Relaxed structures: CeO

Films of CeO with (001) faces were cut to different thicknesses. Each has the bulk's composition, and bare surfaces. The in-plane lattice was held at the bulk's, and all atoms relaxed.

CeO (Fm-3m), relaxed in GAM (VASP):
{"group": "Fm-3m", "cell": {"a": 5.123}, "sites": [["Ce", "4a", 0, 0, 0], ["O", "4b", 0, 0, 0.5]]}

The (001) surface of CeO (Fm-3m), 7.4 Å film, relaxed in r2SCAN (our DFT code):
6
Lattice="3.5131 0 0 0 3.5131 0 0 0 17.9171" pbc="T T F"
O 0 0 6.406
Ce 1.757 1.757 6.574
Ce 0 0 8.959
O 1.757 1.757 8.959
Ce 1.757 1.757 11.343
O 0 0 11.511

The (001) surface of CeO (Fm-3m), 7.4 Å film, relaxed in PBEsol (our DFT code):
6
Lattice="3.4769 0 0 0 3.4769 0 0 0 17.9171" pbc="T T F"
O 0 0 6.438
Ce 1.738 1.738 6.595
Ce 0 0 8.959
O 1.738 1.738 8.959
Ce 1.738 1.738 11.322
O 0 0 11.479

The (001) surface of CeO (Fm-3m), 7.4 Å film, relaxed in GAM (VASP):
6
Lattice="3.6221 0 0 0 3.6221 0 0 0 17.9171" pbc="T T F"
O 0 0 6.359
Ce 1.811 1.811 6.472
Ce 0 0 8.959
O 1.811 1.811 8.959
Ce 1.811 1.811 11.446
O 0 0 11.558

The (001) surface of CeO (Fm-3m), 9.8 Å film, relaxed in r2SCAN (our DFT code):
8
Lattice="3.5131 0 0 0 3.5131 0 0 0 20.3757" pbc="T T F"
O 0 0 6.4
Ce 1.757 1.757 6.554
O 1.757 1.757 8.94
Ce 0 0 8.953
O 0 0 11.436
Ce 1.757 1.757 11.422
Ce 0 0 13.821
O 1.757 1.757 13.976

The (001) surface of CeO (Fm-3m), 9.8 Å film, relaxed in PBEsol (our DFT code):
8
Lattice="3.4769 0 0 0 3.4769 0 0 0 20.3757" pbc="T T F"
O 0 0 6.449
Ce 1.738 1.738 6.587
O 1.738 1.738 8.946
Ce 0 0 8.973
O 0 0 11.43
Ce 1.738 1.738 11.403
Ce 0 0 13.789
O 1.738 1.738 13.927

The (001) surface of CeO (Fm-3m), 9.8 Å film, relaxed in GAM (VASP):
8
Lattice="3.6221 0 0 0 3.6221 0 0 0 20.3757" pbc="T T F"
O 0 0 6.324
Ce 1.811 1.811 6.41
Ce 0 0 8.934
O 1.811 1.811 8.859
Ce 1.811 1.811 11.441
O 0 0 11.517
Ce 0 0 13.965
O 1.811 1.811 14.052

The (001) surface of CeO (Fm-3m), 12.3 Å film, relaxed in GAM (VASP):
10
Lattice="3.6221 0 0 0 3.6221 0 0 0 22.8342" pbc="T T F"
O 0 0 6.268
Ce 1.811 1.811 6.36
O 1.811 1.811 8.825
Ce 0 0 8.875
O 0 0 11.417
Ce 1.811 1.811 11.417
Ce 0 0 13.959
O 1.811 1.811 14.009
Ce 1.811 1.811 16.474
O 0 0 16.566

The (001) surface of CeO (Fm-3m), 14.8 Å film, relaxed in r2SCAN (our DFT code):
12
Lattice="3.5131 0 0 0 3.5131 0 0 0 25.2928" pbc="T T F"
O 0 0 6.375
Ce 1.757 1.757 6.534
Ce 0 0 8.928
O 1.757 1.757 8.92
O 0 0 11.409
Ce 1.757 1.757 11.402
Ce 0 0 13.891
O 1.757 1.757 13.884
O 0 0 16.373
Ce 1.757 1.757 16.365
Ce 0 0 18.759
O 1.757 1.757 18.918

The (001) surface of CeO (Fm-3m), 14.8 Å film, relaxed in PBEsol (our DFT code):
12
Lattice="3.4769 0 0 0 3.4769 0 0 0 25.2928" pbc="T T F"
O 0 0 6.449
Ce 1.738 1.738 6.593
Ce 0 0 8.973
O 1.738 1.738 8.952
O 0 0 11.426
Ce 1.738 1.738 11.413
Ce 0 0 13.88
O 1.738 1.738 13.867
O 0 0 16.34
Ce 1.738 1.738 16.32
Ce 0 0 18.7
O 1.738 1.738 18.844

The (001) surface of CeO (Fm-3m), 14.8 Å film, relaxed in GAM (VASP):
12
Lattice="3.6221 0 0 0 3.6221 0 0 0 25.2928" pbc="T T F"
O 0 0 6.215
Ce 1.811 1.811 6.305
Ce 0 0 8.821
O 1.811 1.811 8.765
O 0 0 11.384
Ce 1.811 1.811 11.355
Ce 0 0 13.938
O 1.811 1.811 13.909
O 0 0 16.528
Ce 1.811 1.811 16.471
Ce 0 0 18.988
O 1.811 1.811 19.078
